Relaxed structures: Ca2NiN2

Shear strain was applied to Ca2NiN2 between [001] and [110]. The strain is the decrease of the right angle between them, in hundredths of a radian. Only the atoms relaxed in the strained cells.

Ca2NiN2 (I4/mmm), spin-polarized, relaxed in HSE06 (VASP):
{"group": "I4/mmm", "cell": {"a": 3.567, "c": 12.183}, "sites": [["Ca", "4e", 0, 0, 0.3453], ["N", "4e", 0, 0, 0.1434], ["Ni", "2a", 0, 0, 0]]}

Ca2NiN2 (started in I4/mmm), spin-polarized, relaxed in PBEsol (VASP) (doubtful: it relaxed to a cell whose proportions differ from the given one's by over 8%):
{"group": "Fmmm", "cell": {"a": 4.992, "b": 4.994, "c": 11.97}, "sites": [["Ca", "8i", 0, 0, 0.3487], ["N", "8i", 0, 0, 0.1454], ["Ni", "4a", 0, 0, 0]]}

Ca2NiN2 (I4/mmm), spin-polarized, relaxed in r2SCAN (VASP):
{"group": "I4/mmm", "cell": {"a": 3.564, "c": 12.104}, "sites": [["Ca", "4e", 0, 0, 0.3478], ["N", "4e", 0, 0, 0.1444], ["Ni", "2a", 0, 0, 0]]}

Ca2NiN2 (I4/mmm), +1.2% shear strain between [001] and [110], spin-polarized, relaxed in HSE06 (VASP):
{"group": "C2/m", "cell": {"a": 5.044, "b": 5.044, "c": 6.565, "beta": 111.9}, "sites": [["Ca", "4i", 0.1557, 0.5, 0.3094], ["N", "4i", 0.145, 0, 0.2868], ["Ni", "2a", 0, 0, 0]]}

Ca2NiN2 (I4/mmm), +1.2% shear strain between [001] and [110], spin-polarized, relaxed in PBEsol (VASP) (doubtful: it relaxed to a cell whose proportions differ from the given one's by over 8%):
{"group": "C2/m", "cell": {"a": 4.992, "b": 4.994, "c": 6.457, "beta": 112.05}, "sites": [["Ca", "4i", 0.1522, 0.5, 0.3026], ["N", "4i", 0.1465, 0, 0.2907], ["Ni", "2a", 0, 0, 0]]}

Ca2NiN2 (I4/mmm), +1.2% shear strain between [001] and [110], spin-polarized, relaxed in r2SCAN (VASP):
{"group": "C2/m", "cell": {"a": 5.04, "b": 5.04, "c": 6.528, "beta": 112.02}, "sites": [["Ca", "4i", 0.1532, 0.5, 0.3044], ["N", "4i", 0.1458, 0, 0.2888], ["Ni", "2a", 0, 0, 0]]}

Ca2NiN2 (I4/mmm), +2.4% shear strain between [001] and [110], spin-polarized, relaxed in HSE06 (VASP):
{"group": "C2/m", "cell": {"a": 5.045, "b": 5.044, "c": 6.537, "beta": 111.31}, "sites": [["Ca", "4i", 0.1568, 0.5, 0.3094], ["N", "4i", 0.1465, 0, 0.2867], ["Ni", "2a", 0, 0, 0]]}

Ca2NiN2 (I4/mmm), +2.4% shear strain between [001] and [110], spin-polarized, relaxed in PBEsol (VASP) (doubtful: it relaxed to a cell whose proportions differ from the given one's by over 8%):
{"group": "C2/m", "cell": {"a": 4.993, "b": 4.994, "c": 6.429, "beta": 111.46}, "sites": [["Ca", "4i", 0.153, 0.5, 0.3026], ["N", "4i", 0.1476, 0, 0.2906], ["Ni", "2a", 0, 0, 0]]}

Ca2NiN2 (I4/mmm), +2.4% shear strain between [001] and [110], spin-polarized, relaxed in r2SCAN (VASP):
{"group": "C2/m", "cell": {"a": 5.04, "b": 5.04, "c": 6.5, "beta": 111.43}, "sites": [["Ca", "4i", 0.1542, 0.5, 0.3044], ["N", "4i", 0.1471, 0, 0.2887], ["Ni", "2a", 0, 0, 0]]}

Ca2NiN2 (I4/mmm), +3.6% shear strain between [001] and [110], spin-polarized, relaxed in HSE06 (VASP):
{"group": "C2/m", "cell": {"a": 5.045, "b": 5.044, "c": 6.51, "beta": 110.72}, "sites": [["Ca", "4i", 0.1579, 0.5, 0.3094], ["N", "4i", 0.1481, 0, 0.2866], ["Ni", "2a", 0, 0, 0]]}

Ca2NiN2 (I4/mmm), +3.6% shear strain between [001] and [110], spin-polarized, relaxed in PBEsol (VASP) (doubtful: it relaxed to a cell whose proportions differ from the given one's by over 8%):
{"group": "C2/m", "cell": {"a": 4.993, "b": 4.994, "c": 6.402, "beta": 110.87}, "sites": [["Ca", "4i", 0.1538, 0.5, 0.3026], ["N", "4i", 0.1487, 0, 0.2906], ["Ni", "2a", 0, 0, 0]]}

Ca2NiN2 (I4/mmm), +3.6% shear strain between [001] and [110], spin-polarized, relaxed in r2SCAN (VASP):
{"group": "C2/m", "cell": {"a": 5.041, "b": 5.04, "c": 6.472, "beta": 110.84}, "sites": [["Ca", "4i", 0.1551, 0.5, 0.3044], ["N", "4i", 0.1483, 0, 0.2887], ["Ni", "2a", 0, 0, 0]]}
